Relaxed structures: Mg3Pb3P2TeO14

In Mg3Pb3P2TeO14, one P atom in 4 was replaced by Ti or Ge. All runs used one cell of 46 atoms, in which the atoms and the lattice relaxed.

Mg3Pb3P2TeO14 (P321), relaxed in HISS:
{"group": "P321", "cell": {"a": 8.416, "c": 5.194}, "sites": [["Mg", "3f", 0, 0.7485, 0.5], ["O", "2d", "1/3", "2/3", 0.2554], ["O", "6g", 0.0883, 0.2109, 0.2121], ["O", "6g", 0.1982, 0.7224, 0.6556], ["P", "2d", "1/3", "2/3", 0.5468], ["Pb", "3e", 0, 0.3983, 0], ["Te", "1a", 0, 0, 0]]}

Ti substituting for P in Mg3Pb3P2TeO14 (P321), 1 in 4, spin-polarized, relaxed in r2SCAN:
46
Lattice="8.3534 0.0189 0.0849 -4.1602 7.3429 0.0014 0.1055 0.0632 10.4213" pbc="T T T"
Te -0.021 0.09 0.011
Pb 3.409 0.128 0.111
Pb -1.664 3.073 0.192
O -2.858 6.542 1.046
O 0.258 4.649 1.079
O 2.756 6.562 1.081
O -0.206 1.531 1.285
O 2.789 1.833 1.849
O 5.284 1.726 1.9
O 4.094 3.927 1.942
P 4.054 2.479 2.461
Mg 6.309 0.221 2.685
Mg 5.073 5.46 2.667
Mg 1.034 1.817 2.769
Ti 0.033 4.879 2.847
O -1.676 4.618 3.257
O 0.617 6.537 3.496
O 0.84 3.515 3.74
O 1.552 0.388 3.999
O 4.036 2.418 4.002
O 7.325 1.07 4.147
O 3.83 5.851 4.097
Pb 3.489 0.066 5.235
Pb -1.464 3.001 5.251
Te 4.289 7.296 5.288
Pb 2.567 4.295 5.394
O -2.618 6.475 6.196
O 0.128 1.487 6.318
O 0.141 5.375 6.406
O 3.061 6.459 6.456
O 5.449 1.438 6.99
O 2.998 1.829 7.033
O 4.56 3.776 7.187
P 4.355 2.314 7.645
Mg 1.185 1.913 7.88
P 0.137 5.141 7.943
Mg 5.267 5.464 7.869
Mg 6.546 0.088 8
O 0.792 3.777 8.219
O -1.291 5.161 8.512
O 0.974 6.216 8.669
O 4.345 2.211 9.166
O 4.002 6.163 9.178
O 7.329 1.282 9.379
O 1.59 0.887 9.475
Pb 2.457 4.554 10.442

Ti substituting for P in Mg3Pb3P2TeO14 (P321), 1 in 4, spin-polarized, relaxed in PBEsol:
46
Lattice="8.3255 0.0083 0.0947 -4.1555 7.3254 0.0001 0.1172 0.0679 10.4311" pbc="T T T"
Te 0.001 0.076 0.003
Pb 3.437 0.122 0.142
Pb 2.36 4.447 0.06
Pb -1.634 3.092 0.196
O -2.827 6.503 1.044
O 0.227 4.633 1.081
O 2.73 6.543 1.081
O -0.188 1.532 1.268
O 2.761 1.841 1.848
O 5.268 1.713 1.905
O 4.087 3.933 1.957
P 4.037 2.474 2.473
Mg 6.299 0.209 2.701
Mg 5.064 5.469 2.716
Mg 1.009 1.807 2.795
Ti 0.029 4.87 2.859
O -1.672 4.592 3.29
O 0.602 6.52 3.495
O 0.85 3.523 3.755
O 1.56 0.335 3.975
O 4.013 2.408 4.024
O 7.336 1.101 4.129
O 3.758 5.839 4.105
Pb 3.495 0.086 5.254
Pb -1.468 3.028 5.253
Te 4.265 7.28 5.304
Pb 2.534 4.273 5.428
O -2.606 6.479 6.22
O 0.119 1.518 6.314
O 0.137 5.319 6.415
O 3.041 6.432 6.488
O 5.416 1.418 6.964
O 2.958 1.83 7.029
O 4.541 3.77 7.147
P 4.327 2.31 7.634
Mg 1.144 1.896 7.918
Mg 5.246 5.436 7.889
Mg 6.514 0.1 8.022
P 0.141 5.111 7.964
O 0.904 3.799 8.27
O -1.297 5.023 8.524
O 0.89 6.263 8.683
O 4.345 2.223 9.164
O 3.954 6.106 9.199
O 7.398 1.308 9.34
O 1.648 0.815 9.453

Ti substituting for P in Mg3Pb3P2TeO14 (P321), 1 in 4, spin-polarized, relaxed in HSE06:
46
Lattice="8.4197 0.0252 0.0932 -4.1875 7.3683 -0.0266 0.1169 0.0297 10.4137" pbc="T T T"
Te -0.039 0.092 0.022
Pb 3.366 0.162 0.075
Pb -1.672 3.035 0.204
O -2.881 6.624 1.034
O 0.289 4.695 1.108
O 2.82 6.59 1.113
O -0.192 1.553 1.269
O 2.822 1.865 1.816
O 5.316 1.727 1.909
O 4.162 3.938 1.882
P 4.086 2.507 2.436
Mg 5.125 5.473 2.621
Mg 6.313 0.22 2.712
Mg 1.075 1.807 2.749
Ti 0.029 4.883 2.853
O -1.676 4.664 3.221
O 0.616 6.545 3.524
O 0.788 3.49 3.741
O 1.567 0.399 4.025
O 4.034 2.467 3.964
O 3.945 5.827 4.117
O 7.382 1 4.173
Pb -1.372 2.965 5.215
Pb -0.708 7.37 5.216
Te 4.352 7.296 5.272
Pb 2.67 4.29 5.362
O -2.615 6.494 6.178
O 0.152 1.458 6.304
O 0.133 5.417 6.385
O 3.149 6.459 6.453
O 5.516 1.434 7
O 3.065 1.807 6.975
O 4.606 3.768 7.155
P 4.408 2.306 7.615
Mg 1.256 1.909 7.828
P 0.139 5.134 7.909
Mg 5.324 5.461 7.853
Mg 6.576 0.055 7.994
O 0.764 3.753 8.15
O -1.283 5.177 8.483
O 1.011 6.172 8.646
O 4.342 2.212 9.129
O 4.078 6.138 9.202
O 1.548 0.875 9.447
O 7.315 1.194 9.438
Pb 2.47 4.587 10.426

Ti substituting for P in Mg3Pb3P2TeO14 (P321), 1 in 4, spin-polarized, relaxed in HISS:
46
Lattice="8.366 0.024 0.0987 -4.1616 7.3337 -0.032 0.1236 0.0259 10.3607" pbc="T T T"
Te -0.045 0.104 0.027
Pb 3.347 0.167 0.078
Pb -1.673 3.029 0.205
O -2.879 6.601 1.024
O 0.316 4.653 1.098
O 2.793 6.56 1.091
O -0.212 1.539 1.276
O 2.802 1.846 1.807
O 5.281 1.733 1.905
O 4.112 3.92 1.865
P 4.05 2.5 2.423
Mg 5.085 5.442 2.599
Mg 6.273 0.224 2.699
Mg 1.064 1.794 2.738
Ti 0.033 4.856 2.83
O -1.668 4.625 3.172
O 0.588 6.523 3.504
O 0.778 3.47 3.732
O 3.995 2.468 3.941
O 1.561 0.397 4.013
O 3.924 5.791 4.101
O 7.334 0.981 4.176
Pb -1.35 2.939 5.202
Te 4.332 7.247 5.244
Pb -0.7 7.325 5.185
Pb 2.659 4.252 5.342
O -2.584 6.45 6.121
O 0.164 1.428 6.275
O 0.138 5.43 6.346
O 3.152 6.412 6.424
O 5.508 1.424 6.971
O 3.065 1.764 6.956
O 4.574 3.733 7.138
P 4.396 2.275 7.585
Mg 1.255 1.896 7.796
Mg 5.289 5.435 7.807
P 0.144 5.122 7.856
Mg 6.567 0.047 7.967
O 0.752 3.739 8.073
O -1.268 5.169 8.43
O 1.023 6.136 8.601
O 4.34 2.171 9.09
O 4.061 6.143 9.143
O 1.544 0.89 9.427
O 7.278 1.204 9.407
Pb 2.458 4.562 10.356

Ge substituting for P in Mg3Pb3P2TeO14 (P321), 1 in 4, spin-polarized, relaxed in r2SCAN:
{"group": "P3", "cell": {"a": 8.429, "c": 10.444}, "sites": [["Ge", "1b", "1/3", "2/3", 0.2676], ["Mg", "3d", 0.0037, 0.7493, 0.7466], ["Mg", "3d", 0.2459, 0.2458, 0.247], ["O", "1b", "1/3", "2/3", 0.1008], ["O", "1b", "1/3", "2/3", 0.6216], ["O", "1c", "2/3", "1/3", 0.3798], ["O", "1c", "2/3", "1/3", 0.8835], ["O", "3d", 0.074, 0.2098, 0.1089], ["O", "3d", 0.0782, 0.2111, 0.6085], ["O", "3d", 0.1939, 0.741, 0.3405], ["O", "3d", 0.2127, 0.0897, 0.3923], ["O", "3d", 0.2153, 0.0986, 0.8933], ["O", "3d", 0.2155, 0.7444, 0.8231], ["O", "3d", 0.493, 0.3292, 0.1802], ["O", "3d", 0.5001, 0.344, 0.6852], ["P", "1b", "1/3", "2/3", 0.7685], ["P", "1c", "2/3", "1/3", 0.2324], ["P", "1c", "2/3", "1/3", 0.736], ["Pb", "3d", 0.0087, 0.4117, 0.9926], ["Pb", "3d", 0.0162, 0.4121, 0.486], ["Te", "1a", 0, 0, 0.4992], ["Te", "1a", 0, 0, 0.998]]}

Ge substituting for P in Mg3Pb3P2TeO14 (P321), 1 in 4, spin-polarized, relaxed in PBEsol:
{"group": "P3", "cell": {"a": 8.388, "c": 10.451}, "sites": [["Ge", "1b", "1/3", "2/3", 0.2681], ["Mg", "3d", 0.0003, 0.7506, 0.7443], ["Mg", "3d", 0.2454, 0.2428, 0.2453], ["O", "1b", "1/3", "2/3", 0.1004], ["O", "1b", "1/3", "2/3", 0.6204], ["O", "1c", "2/3", "1/3", 0.3787], ["O", "1c", "2/3", "1/3", 0.8804], ["O", "3d", 0.0634, 0.2083, 0.1138], ["O", "3d", 0.0661, 0.2088, 0.6133], ["O", "3d", 0.1879, 0.7352, 0.3429], ["O", "3d", 0.2111, 0.7413, 0.8234], ["O", "3d", 0.2149, 0.0909, 0.3935], ["O", "3d", 0.2179, 0.1019, 0.8956], ["O", "3d", 0.497, 0.3404, 0.1778], ["O", "3d", 0.5014, 0.3491, 0.6806], ["P", "1b", "1/3", "2/3", 0.7682], ["P", "1c", "2/3", "1/3", 0.2306], ["P", "1c", "2/3", "1/3", 0.7322], ["Pb", "3d", 0.0094, 0.4154, 0.991], ["Pb", "3d", 0.0158, 0.416, 0.4853], ["Te", "1a", 0, 0, 0], ["Te", "1a", 0, 0, 0.5005]]}
